Relaxed structures: MgCN2

One point defect at a time was put into MgCN2: Mg vacancy; O interstitial. The perfect cell has 32 atoms. Its lattice was held, and the atoms relaxed.

A neutral Mg vacancy in MgCN2 (R-3m), 32-atom cell, spin-polarized, relaxed in r2SCAN (VASP):
{"group": "R-3m", "cell": {"a": 6.511, "c": 28.254}, "sites": [["C", "6c", 0, 0, 0.2494], ["C", "18h", 0.0098, 0.5049, 0.2496], ["Mg", "3b", 0, 0, 0.5], ["Mg", "9d", 0, 0.5, 0.5], ["Mg", "9e", 0, 0.5, 0], ["N", "6c", 0, 0, 0.2059], ["N", "6c", 0, 0, 0.2925], ["N", "18h", 0.0038, 0.5019, 0.7941], ["N", "18h", 0.029, 0.5145, 0.2922]]}

A neutral Mg vacancy in MgCN2 (R-3m), 32-atom cell, spin-polarized, relaxed in PBEsol (VASP):
{"group": "R-3m", "cell": {"a": 6.511, "c": 28.305}, "sites": [["C", "6c", 0, 0, 0.2494], ["C", "18h", 0.0106, 0.5053, 0.2495], ["Mg", "3b", 0, 0, 0.5], ["Mg", "9d", 0, 0.5, 0.5], ["Mg", "9e", 0, 0.5, 0], ["N", "6c", 0, 0, 0.2059], ["N", "6c", 0, 0, 0.2926], ["N", "18h", 0.0036, 0.5018, 0.7943], ["N", "18h", 0.0298, 0.5149, 0.2922]]}

A neutral O interstitial in MgCN2 (R-3m), 32-atom cell, relaxed in r2SCAN (VASP):
33
Lattice="3.2556 5.6388 0 -3.2556 5.6388 0 0 -3.7592 9.418" pbc="T T T"
Mg -1.578 2.762 0.073
Mg 1.56 2.783 0.085
N 1.588 4.722 0.994
N -1.613 4.678 1.14
N -0.011 1.78 1.155
N -0.007 7.5 1.15
C 1.931 5.16 2.056
C 0.096 1.974 2.439
C -1.617 4.61 2.361
C -0.043 7.457 2.375
O 0.635 3.028 3.018
N 2.274 5.495 3.212
N -0.266 1.115 3.481
N -1.653 4.546 3.585
N -0.079 7.414 3.6
Mg 1.502 0.802 4.686
Mg -0.156 3.628 4.733
Mg 3.18 3.678 4.654
Mg 1.447 6.546 4.883
N -1.74 2.74 5.849
N 1.502 2.73 5.756
N -0.101 5.491 5.833
N -0.144 -0.18 5.864
C 1.566 2.775 6.989
C -0.076 -0.101 7.086
C -1.674 2.789 7.072
C -0.041 5.552 7.068
N 1.63 2.816 8.208
N -0.014 -0.005 8.302
N -1.611 2.834 8.287
N 0.015 5.622 8.283
Mg -3.211 1.916 9.385
Mg -0.036 1.877 9.382

A neutral O interstitial in MgCN2 (R-3m), 32-atom cell, relaxed in PBEsol (VASP):
33
Lattice="3.2553 5.6384 0 -3.2553 5.6384 0 0 -3.7589 9.4351" pbc="T T T"
Mg -1.551 2.774 0.076
Mg 1.597 2.812 0.087
N 1.621 4.742 0.982
N -1.584 4.692 1.144
N 0.029 1.813 1.174
N 0.025 7.514 1.161
C 1.984 5.274 2.008
C -1.639 4.584 2.367
C -0.05 7.433 2.386
C 0.142 2.046 2.46
O 0.682 3.112 3.015
N 2.292 5.628 3.171
N -0.251 1.189 3.493
N -1.728 4.479 3.591
N -0.124 7.351 3.614
Mg 1.472 0.745 4.711
Mg -0.209 3.554 4.743
Mg 3.119 3.614 4.664
Mg 1.406 6.5 4.893
N 1.457 2.669 5.784
N -0.145 5.426 5.844
N -0.205 -0.228 5.858
N -1.805 2.69 5.874
C 1.563 2.756 7.016
C -0.094 -0.117 7.082
C -1.688 2.776 7.096
C -0.045 5.527 7.08
N 1.669 2.837 8.235
N 0.014 0.01 8.297
N -1.572 2.859 8.311
N 0.053 5.638 8.294
Mg -3.172 1.939 9.404
Mg -0.007 1.886 9.402
